Crystal record: Co2Ni2AlSn (Pmc21)

This crystal was modelled from CoNiSi (Pnma) by making a 1 + 1 superlattice of Si and Sn (010) planes, then replacing Si by Al.

We optimised the atoms and lattice with plane-wave PBEsol in VASP, keeping the symmetry. For comparison we relaxed it with the machine-learned potential PET-OMat-S.

Computing times, on virtual CPUs of a shared Intel Xeon server
Method | k-points | One run
PBEsol (VASP) | 8×6×4 | not given
PET-OMat-S | n/a | under 1 s on 1 CPU
PBEsol+DMFT (w2dynamics) | 10×8×4 | 13 min on 16 CPUs
One run is the wall time to compute the 12-atom cell from scratch, at fixed geometry with those k-points, plus any analysis of its bands, orbitals and charges, which differs between methods. DMFT's k-points and times are for primitive cells, which can have fewer atoms, and one run covers its bands and all the iterations of its loop.

The density of states is a broadened average over interpolated bands, and can be 20% or more from the value at the Fermi level itself. The spins were started parallel, and another order may lie lower.

Orthorhombic, Pmc21 (No. 26), with a = 3.837 Å, b = 7.564 Å, c = 5.075 Å
Sn 2b (1/2, 0.154, 0.331)
Al 2a (0, 0.646, 0.173)
Co 2b (1/2, 0.489, 0.433), 2a (0, 0.009, 0.582)
Ni 2b (1/2, 0.191, 0.838), 2a (0, 0.333, 0.143)

At 0 K, PET-OMat-S finds no imaginary vibration in a supercell of 48 atoms.

Formation energy (eV/atom): PBEsol gives −0.211, PET-OMat-S gives −0.173
Spin moment per atom (μB): PBEsol gives 0.32
Volume per atom (Å³): PBEsol gives 12.27, PET-OMat-S gives 12.74
Bulk modulus (GPa): PET-OMat-S gives 155
Density of states within 0.4 eV of E_F (states/eV per atom): PBEsol gives 0.94

It has no band gap in PBEsol, and the states at the Fermi level are mainly Co d and Ni d. Dynamical mean-field theory (PBEsol+DMFT in w2dynamics; U = 7.3 eV and J = 0.88 eV on Co d; U = 8.5 eV and J = 0.93 eV on Ni d) describes the paramagnet at 600 K. Such results depend on U and J. The paramagnet is a Fermi liquid. It has a mass enhancement of 1.9 and no large unscreened d moment.